Relaxed structures: InP

In InP, a fraction x of the P atoms was replaced by As. Every composition used one cell of 8 atoms with 4 of these sites, and the atoms and the lattice relaxed.

InP (Cmc21), relaxed in PBE (GPAW):
{"group": "Cmc2_1", "cell": {"a": 4.199, "b": 7.27, "c": 6.889}, "sites": [["In", "4a", 0, 0.3334, 0.4974], ["P", "4a", 0, 0.3333, 0.1226]]}

In2AsP (Cm), relaxed in PBE (GPAW):
{"group": "Cm", "cell": {"a": 15.867, "b": 4.276, "c": 7.406, "beta": 117.76}, "sites": [["As", "2a", 0.1902, 0, 0.858], ["As", "2a", 0.4369, 0, 0.7702], ["In", "2a", 0.0009, 0, 0.6628], ["In", "2a", 0.0018, 0.5, 0.1732], ["In", "2a", 0.2476, 0, 0.5742], ["In", "2a", 0.255, 0.5, 0.0949], ["P", "2a", 0.1872, 0.5, 0.3527], ["P", "2a", 0.4404, 0.5, 0.2739]]}

InAs (Cmc21), relaxed in PBE (GPAW):
{"group": "Cmc2_1", "cell": {"a": 4.358, "b": 7.541, "c": 7.156}, "sites": [["As", "4a", 0, 0.3332, 0.1227], ["In", "4a", 0, "1/3", 0.4973]]}
